Computed properties of K3Ag3AsP (R3m)

This crystal was derived from K3Cu3P2 (R-3m) by replacing Cu by Ag, then replacing 50% of the P by As in an ordered pattern.

We optimised the atoms and lattice with plane-wave r2SCAN in our DFT code, keeping the symmetry. We then ran the hybrid HSE06 (VASP) on the result. For comparison we relaxed it with PBEsol (our DFT code) and the machine-learned potential PET-MAD-S 1.6.

Computing times, on virtual CPUs of a shared AMD EPYC server
Method | k-points | One run
r2SCAN (our DFT code) | 6×6×6 | 75 s on 1 CPU
PBEsol (our DFT code) | 6×6×6 | 57 s on 1 CPU
r2SCAN+D4 (our DFT code) | 6×6×6 | 61 s on 1 CPU
TASK (VASP) | 6×6×6 | not given
HISS (our DFT code) | 3×3×3 | 65 s on 1 CPU
HSE06 (VASP) | 3×3×3 | not given
PET-MAD-S 1.6 | n/a | under 1 s on 1 CPU
One run is the wall time to compute the 8-atom cell from scratch, at fixed geometry with those k-points, plus any analysis of its bands, orbitals and charges, which differs between methods.

The formation energy's elemental references include orthorhombic P.

Trigonal, R3m (No. 160, hexagonal axes), with a = 5.952 Å, c = 21.130 Å
As 3a (0, 0, 0.2542)
P 3a (0, 0, 0.7482)
K 3a (0, 0, 0.0005), 3a (0, 0, 0.4088), 3a (0, 0, 0.5939)
Ag 9b (0.3343, 0.1671, 0.1648)

Band gap (eV): r2SCAN gives 1.42, HSE06 gives 1.80, PBEsol gives 1.08
Formation energy (eV/atom): r2SCAN gives −0.428, PBEsol gives −0.327, PET-MAD-S 1.6 gives −0.429
Volume per atom (Å³): r2SCAN gives 27.01, PBEsol gives 26.22, PET-MAD-S 1.6 gives 27.10
Mean static permittivity: r2SCAN gives 12.2
Bulk modulus (GPa): PBEsol gives 28, PET-MAD-S 1.6 gives 26
Harmonic-mean electron mass (m_e): r2SCAN gives 0.298, PBEsol gives 0.261
Harmonic-mean hole mass (m_e): r2SCAN gives 0.60, PBEsol gives 0.51
Long-wavelength refractive index: r2SCAN gives 2.65
Shear modulus (GPa): PBEsol gives 12, PET-MAD-S 1.6 gives 11
Debye temperature from elasticity (K): PBEsol gives 188, PET-MAD-S 1.6 gives 181

In r2SCAN the gap is direct.

At 0 K, r2SCAN finds no imaginary vibration at the zone centre.